La3Pd2NiSn3 (P-62m)

The starting structure is a calculated one from the Open Quantum Materials Database.

How was it computed?
The geometry is from r2SCAN (our DFT code, 500 eV cutoff) under symmetry constraints. Values from PBEsol (our DFT code) and the machine-learned potential SevenNet-0 follow a separate relaxation.

Computing times, on virtual CPUs of a shared AMD EPYC server
Method | k-points | One run
r2SCAN (our DFT code) | 5×5×8 | 84 s on 1 CPU
r2SCAN (VASP) | 5×5×8 | not given
PBEsol (our DFT code) | 5×5×8 | 48 s on 1 CPU
r2SCAN+rVV10 (our DFT code) | 5×5×8 | 50 s on 1 CPU
HSE06 (our DFT code) | 5×5×8 | 83 s on 8 CPUs
HSE12s (our DFT code) | 5×5×8 | 95 s on 8 CPUs
SevenNet-0 | n/a | under 1 s on 1 CPU
One run is the wall time to compute the 9-atom cell from scratch, at fixed geometry with those k-points, plus any analysis of its bands, orbitals and charges, which differs between methods.

The properties listed below are for a state with no moment on Ni. The density of states is a broadened average over interpolated bands, and can be 20% or more from the value at the Fermi level itself.

Where are the atoms?
data_La3Pd2NiSn3
_symmetry_space_group_name_H-M 'P-62m'
_symmetry_Int_Tables_number 189
_cell_length_a 7.684
_cell_length_b 7.684
_cell_length_c 4.12
_cell_angle_alpha 90
_cell_angle_beta 90
_cell_angle_gamma 120
loop_
_atom_site_label
_atom_site_fract_x
_atom_site_fract_y
_atom_site_fract_z
Ni1 0 0 0
Pd1 0.3333 0.6667 0.5
Sn1 0 0.7618 0.5
La1 0 0.4113 0

What is known of its stability?
At 0 K, PBEsol finds no imaginary vibration at the zone centre.

What does the calculation predict?
Formation energy (eV/atom): r2SCAN gives −0.894, PBEsol gives −0.882, SevenNet-0 gives −0.889
Volume per atom (Å³): r2SCAN gives 23.41, PBEsol gives 22.57, SevenNet-0 gives 23.64
Bulk modulus (GPa): PBEsol gives 92, SevenNet-0 gives 84
Density of states at E_F (states/eV per atom): r2SCAN gives 0.27, PBEsol gives 0.30
Shear modulus (GPa): PBEsol gives 45, SevenNet-0 gives 16
Debye temperature from elasticity (K): PBEsol gives 269, SevenNet-0 gives 165
Highest phonon at Γ (cm⁻¹): PBEsol gives 187, SevenNet-0 gives 166

It has no band gap in r2SCAN. It has none in HSE06 or HSE12s either.